Computed properties of Ca4AsBiO (I4mm)

The starting structure is that of Ca4As2O (I4/mmm), with half of the As replaced by Bi in one ordered arrangement.

The geometry is from PBE (our DFT code, 420 eV cutoff) under symmetry constraints. Single-point runs followed with the hybrid HSE06@PBE (GPAW). Values from the machine-learned potential MACE-MPA-0 and r2SCAN (our DFT code) follow a separate relaxation.

Computing times, on virtual CPUs of a shared Intel Xeon (Granite Rapids) server
Method | k-points | One run
PBE (our DFT code) | 5×5×5 | 25 s on 1 CPU
r2SCAN (our DFT code) | 5×5×5 | 43 s on 1 CPU
HSE06@PBE (GPAW) | 3×3×3 | not given
MACE-MPA-0 | n/a | under 1 s on 1 CPU
One run is the wall time to compute the 7-atom cell from scratch, at fixed geometry with those k-points, plus any analysis of its bands, orbitals and charges, which differs between methods.

Spin-orbit coupling is left out of the properties listed below, though the crystal holds Bi.

{"space_group": "I4mm (No. 107)", "abc_angstrom": [4.638, 4.638, 16.457], "angles": [90, 90, 90], "sites": [["O", "2a", 0, 0, 0.4795], ["Ca", "2a", 0, 0, 0.3383], ["Ca", "2a", 0, 0, 0.6872], ["Ca", "4b", 0, 0.5, 0.4938], ["As", "2a", 0, 0, 0.8665], ["Bi", "2a", 0, 0, 0.1408]]}

At 0 K, PBE finds no imaginary vibration at the zone centre.

Property | PBE | HSE06@PBE | MACE-MPA-0 | r2SCAN
Band gap (eV) | 1.09 | 1.95 | n/a | 1.45
Formation energy (eV/atom) | −1.615 | n/a | −1.655 | −1.841
Volume per atom (Å³) | 25.28 | n/a | 25.54 | 24.84
Bulk modulus (GPa) | 47 | n/a | 45 | 51
Harmonic-mean electron mass (m_e) | 0.252 | n/a | n/a | 0.272
Harmonic-mean hole mass (m_e) | 0.26 | n/a | n/a | 0.31
Shear modulus (GPa) | 33 | n/a | 32 | 37
Highest TO phonon at Γ (cm⁻¹) | 336 | n/a | 333 | 362

In PBE the gap is indirect; the valence edge is mainly Bi p and As p; the conduction edge is mainly Ca d.